Relaxed structures: GeSiO4

In GeSiO4, every Ge atom was replaced by C, Sn or Hf. Each began in the structure of GeSiO4, and the atoms and the lattice relaxed within its symmetry.

HfSiO4 (C2221), held on the lattice of GeSiO4, relaxed in PBEsol (VASP):
{"group": "C222_1", "cell": {"a": 7.074, "b": 7.079, "c": 7.011}, "sites": [["Hf", "4a", 0.162, 0, 0], ["O", "8c", 0.0072, 0.2193, 0.9435], ["O", "8c", 0.1911, 0.475, 0.7309], ["Si", "4b", 0, 0.3486, 0.75]]}
